Relaxed structures: Bi2Pd

In Bi2Pd, a fraction x of the Pd atoms was replaced by Rh. Every composition used one cell of 12 atoms with 4 of these sites, and the atoms and the lattice relaxed.

Bi2Pd (C2/m), relaxed in r2SCAN (our DFT code):
{"group": "C2/m", "cell": {"a": 4.794, "b": 4.804, "c": 6.953, "beta": 109.53}, "sites": [["Bi", "4i", 0.1277, 0.5, 0.267], ["Pd", "2a", 0, 0, 0]]}

Bi2Pd (C2/m), relaxed in PBEsol (our DFT code):
{"group": "C2/m", "cell": {"a": 4.76, "b": 4.763, "c": 6.794, "beta": 110.15}, "sites": [["Bi", "4i", 0.1335, 0.5, 0.2735], ["Pd", "2a", 0, 0, 0]]}

Bi2Pd (C2/m), relaxed in r2SCAN+D3(BJ)-ATM (our DFT code):
{"group": "C2/m", "cell": {"a": 4.767, "b": 4.779, "c": 6.883, "beta": 109.7}, "sites": [["Bi", "4i", 0.1299, 0.5, 0.2704], ["Pd", "2a", 0, 0, 0]]}

Bi2Pd (C2/m), relaxed in MS-B86bl (VASP):
{"group": "C2/m", "cell": {"a": 4.783, "b": 4.787, "c": 6.854, "beta": 110.07}, "sites": [["Bi", "4i", 0.133, 0.5, 0.2718], ["Pd", "2a", 0, 0, 0]]}

Bi2Pd (C2/m), relaxed in HSEsol (our DFT code):
{"group": "C2/m", "cell": {"a": 4.721, "b": 4.737, "c": 6.798, "beta": 109.82}, "sites": [["Bi", "4i", 0.1312, 0.5, 0.2722], ["Pd", "2a", 0, 0, 0]]}

Bi2Pd (C2/m), relaxed in HSE06 (our DFT code):
{"group": "C2/m", "cell": {"a": 4.774, "b": 4.792, "c": 6.871, "beta": 109.8}, "sites": [["Bi", "4i", 0.1303, 0.5, 0.2709], ["Pd", "2a", 0, 0, 0]]}

Bi8Pd3Rh (C2/m), relaxed in PBEsol (our DFT code):
{"group": "C2/m", "cell": {"a": 9.501, "b": 9.499, "c": 6.793, "beta": 110.46}, "sites": [["Bi", "4i", 0.1791, 0, 0.7298], ["Bi", "4i", 0.1856, 0.5, 0.7306], ["Bi", "8j", 0.0677, 0.247, 0.2709], ["Pd", "2b", 0, 0.5, 0], ["Pd", "4e", 0.25, 0.25, 0], ["Rh", "2a", 0, 0, 0]]}

Bi8Pd3Rh (C2/m), relaxed in r2SCAN+D3(BJ)-ATM (our DFT code):
{"group": "C2/m", "cell": {"a": 9.535, "b": 9.541, "c": 6.892, "beta": 110.33}, "sites": [["Bi", "4i", 0.1793, 0, 0.7337], ["Bi", "4i", 0.1868, 0.5, 0.7353], ["Bi", "8j", 0.0668, 0.2465, 0.2663], ["Pd", "2b", 0, 0.5, 0], ["Pd", "4e", 0.25, 0.25, 0], ["Rh", "2a", 0, 0, 0]]}

Bi4PdRh (P2/m), relaxed in r2SCAN (our DFT code):
{"group": "P2/m", "cell": {"a": 4.764, "b": 4.772, "c": 6.993, "beta": 109.79}, "sites": [["Bi", "2m", 0.3718, 0, 0.7424], ["Bi", "2n", 0.1292, 0.5, 0.2587], ["Pd", "1e", 0.5, 0.5, 0], ["Rh", "1a", 0, 0, 0]]}

Bi4PdRh (P2/m), relaxed in PBEsol (our DFT code):
{"group": "P2/m", "cell": {"a": 4.722, "b": 4.731, "c": 6.797, "beta": 110.12}, "sites": [["Bi", "2m", 0.3681, 0, 0.7336], ["Bi", "2n", 0.1328, 0.5, 0.2674], ["Pd", "1e", 0.5, 0.5, 0], ["Rh", "1a", 0, 0, 0]]}

Bi4PdRh (P2/m), relaxed in r2SCAN+D3(BJ)-ATM (our DFT code):
{"group": "P2/m", "cell": {"a": 4.741, "b": 4.749, "c": 6.898, "beta": 110.07}, "sites": [["Bi", "2m", 0.3692, 0, 0.7379], ["Bi", "2n", 0.1318, 0.5, 0.2631], ["Pd", "1e", 0.5, 0.5, 0], ["Rh", "1a", 0, 0, 0]]}

Bi4PdRh (P2/m), relaxed in MS-B86bl (VASP):
{"group": "P2/m", "cell": {"a": 4.748, "b": 4.757, "c": 6.87, "beta": 110.02}, "sites": [["Bi", "2m", 0.3698, 0, 0.7364], ["Bi", "2n", 0.1312, 0.5, 0.2646], ["Pd", "1e", 0.5, 0.5, 0], ["Rh", "1a", 0, 0, 0]]}

Bi4PdRh (P2/m), relaxed in HSEsol (our DFT code):
{"group": "P2/m", "cell": {"a": 4.698, "b": 4.706, "c": 6.798, "beta": 110.15}, "sites": [["Bi", "2m", 0.3691, 0, 0.7369], ["Bi", "2n", 0.132, 0.5, 0.2642], ["Pd", "1e", 0.5, 0.5, 0], ["Rh", "1a", 0, 0, 0]]}

Bi4PdRh (P2/m), relaxed in HSE06 (our DFT code):
{"group": "P2/m", "cell": {"a": 4.745, "b": 4.754, "c": 6.893, "beta": 110.09}, "sites": [["Bi", "2m", 0.37, 0, 0.7392], ["Bi", "2n", 0.1311, 0.5, 0.2621], ["Pd", "1e", 0.5, 0.5, 0], ["Rh", "1a", 0, 0, 0]]}

Bi8PdRh3 (C2/m), relaxed in PBEsol (our DFT code):
{"group": "C2/m", "cell": {"a": 9.423, "b": 9.433, "c": 6.8, "beta": 110.15}, "sites": [["Bi", "4i", 0.1817, 0, 0.7357], ["Bi", "4i", 0.1864, 0.5, 0.7354], ["Bi", "8j", 0.0657, 0.2476, 0.2639], ["Pd", "2b", 0, 0.5, 0], ["Rh", "2a", 0, 0, 0], ["Rh", "4e", 0.25, 0.25, 0]]}

Bi8PdRh3 (C2/m), relaxed in r2SCAN+D3(BJ)-ATM (our DFT code):
{"group": "C2/m", "cell": {"a": 9.479, "b": 9.489, "c": 6.906, "beta": 110.03}, "sites": [["Bi", "4i", 0.1827, 0, 0.742], ["Bi", "4i", 0.188, 0.5, 0.7416], ["Bi", "8j", 0.0644, 0.2472, 0.2577], ["Pd", "2b", 0, 0.5, 0], ["Rh", "2a", 0, 0, 0], ["Rh", "4e", 0.25, 0.25, 0]]}

Bi2Rh (C2/m), relaxed in r2SCAN (our DFT code):
{"group": "C2/m", "cell": {"a": 4.748, "b": 4.746, "c": 7.046, "beta": 109.58}, "sites": [["Bi", "4i", 0.1242, 0.5, 0.2496], ["Rh", "2a", 0, 0, 0]]}

Bi2Rh (C2/m), relaxed in PBEsol (our DFT code):
{"group": "C2/m", "cell": {"a": 4.698, "b": 4.699, "c": 6.828, "beta": 110.08}, "sites": [["Bi", "4i", 0.1302, 0.5, 0.261], ["Rh", "2a", 0, 0, 0]]}

Bi2Rh (C2/m), relaxed in r2SCAN+D3(BJ)-ATM (our DFT code):
{"group": "C2/m", "cell": {"a": 4.725, "b": 4.723, "c": 6.932, "beta": 109.87}, "sites": [["Bi", "4i", 0.1271, 0.5, 0.2548], ["Rh", "2a", 0, 0, 0]]}
